Relaxed structures: In2AsBi

In In2AsBi, every In atom was replaced by Sb or Tl. Each began in the structure of In2AsBi, and the atoms and the lattice relaxed within its symmetry.

In2AsBi (I-42d), relaxed in PBEsol (GPAW):
{"group": "I-42d", "cell": {"a": 6.398, "c": 12.684}, "sites": [["As", "4b", 0, 0, 0.5], ["Bi", "4a", 0, 0, 0], ["In", "8d", 0.2184, 0.75, 0.625]]}

Sb2AsBi (I-42d), unstable to distortion according to a learned potential, relaxed in PBEsol (GPAW):
{"group": "I-42d", "cell": {"a": 8.311, "c": 6.206}, "sites": [["As", "4b", 0, 0, 0.5], ["Bi", "4a", 0, 0, 0], ["Sb", "8d", 0.227, 0.75, 0.625]]}

Tl2AsBi (I-42d), relaxed in PBEsol (GPAW):
{"group": "I-42d", "cell": {"a": 6.547, "c": 12.935}, "sites": [["As", "4b", 0, 0, 0.5], ["Bi", "4a", 0, 0, 0], ["Tl", "8d", 0.219, 0.75, 0.625]]}

Tl2AsBi (I-42d), held on the lattice of In2AsBi, relaxed in r2SCAN (VASP):
{"group": "I-42d", "cell": {"a": 6.443, "c": 12.78}, "sites": [["As", "4b", 0, 0, 0.5], ["Bi", "4a", 0, 0, 0], ["Tl", "8d", 0.2185, 0.75, 0.625]]}

Tl2AsBi (I-42d), held on the lattice of In2AsBi, relaxed in PBEsol (GPAW):
{"group": "I-42d", "cell": {"a": 6.398, "c": 12.684}, "sites": [["As", "4b", 0, 0, 0.5], ["Bi", "4a", 0, 0, 0], ["Tl", "8d", 0.2186, 0.75, 0.625]]}
